Orthorhombic Mn4GaZn from first principles

This crystal was modelled from Mn4GaAl (Cmmm) by replacing Al by Zn.

How was it computed?
The geometry is from r2SCAN (VASP, 500 eV cutoff) under symmetry constraints. Values from PBEsol (VASP) and the machine-learned potential SevenNet-l3i5 follow a separate relaxation.

Computing times, on virtual CPUs of a shared Intel Xeon server
Method | k-points | One run
r2SCAN (VASP) | 10×10×9 | not given
r2SCAN (GPAW) | 10×10×9 | 3.8 min on 8 CPUs
PBEsol (VASP) | 10×10×9 | not given
MGGAC (VASP) | 10×10×9 | not given
SevenNet-l3i5 | n/a | 1 s on 1 CPU
One run is the wall time to compute the 6-atom cell from scratch, at fixed geometry with those k-points, plus any analysis of its bands, orbitals and charges, which differs between methods.

The properties listed below are for a state with no moment on Mn. The formation energy's elemental references include antiferromagnetic fcc Mn. The density of states is a broadened average over interpolated bands, and can be 20% or more from the value at the Fermi level itself. A review of the runs doubts the formation energy from r2SCAN (VASP), as a missing or small moment may come from starting with too little spin, or none.

Where are the atoms?
The crystal is orthorhombic (Cmmm). Its primitive cell in fractional coordinates:
a, b, c = 4.849, 4.849, 3.93 Å; α, β, γ = 90°, 90°, 132.2°
Zn 0.5 0.5 0.5
Mn 0.6807 0.3193 0
Mn 0.3193 0.6807 0
Mn 0.8189 0.1811 0.5
Mn 0.1811 0.8189 0.5
Ga 0 0 0

What is known of its stability?
At 0 K, SevenNet-l3i5 finds no imaginary vibration in a supercell of 48 atoms. In r2SCAN it is unstable against its elements.

What does the calculation predict?
Method | Formation energy (eV/atom) | Volume per atom (Å³) | Bulk modulus (GPa) | Density of states at E_F (states/eV per atom)
r2SCAN | 0.258 | 11.41 | n/a | 0.93
PBEsol | −0.088 | 11.29 | n/a | 0.88
SevenNet-l3i5 | −0.044 | 12.07 | 136 | n/a

It has no band gap in r2SCAN, and the states at the Fermi level are mainly Mn d.